Relaxed structures: Nb2AsP

Biaxial strain was applied to Nb2AsP in the (001) plane. Positive strain is tensile. Indices refer to the conventional cell of the ordered crystal (Imm2). On the tetragonal axes of the simpler crystal in which P and As aren't told apart, (001) is of the type {001}. The atoms and the rest of the lattice relaxed, so that the only stress is the imposed one.

Nb2AsP (Imm2), -0.5% biaxial strain in the (001) plane, relaxed in PBE (GPAW):
{"group": "Imm2", "cell": {"a": 3.367, "b": 3.411, "c": 11.647}, "sites": [["As", "2a", 0, 0, 0.083], ["Nb", "2a", 0, 0, 0.4952], ["Nb", "2b", 0, 0.5, 0.2545], ["P", "2b", 0, 0.5, 0.8325]]}

Nb2AsP (Imm2), +0.5% biaxial strain in the (001) plane, relaxed in PBE (GPAW):
{"group": "Imm2", "cell": {"a": 3.401, "b": 3.446, "c": 11.536}, "sites": [["As", "2a", 0, 0, 0.0824], ["Nb", "2a", 0, 0, 0.4957], ["Nb", "2b", 0, 0.5, 0.2549], ["P", "2b", 0, 0.5, 0.8322]]}

Nb2AsP (Imm2), +1% biaxial strain in the (001) plane, other dimensions held, relaxed in PBE (GPAW):
{"group": "Imm2", "cell": {"a": 3.418, "b": 3.463, "c": 11.591}, "sites": [["As", "2a", 0, 0, 0.0824], ["Nb", "2a", 0, 0, 0.4957], ["Nb", "2b", 0, 0.5, 0.2549], ["P", "2b", 0, 0.5, 0.8323]]}
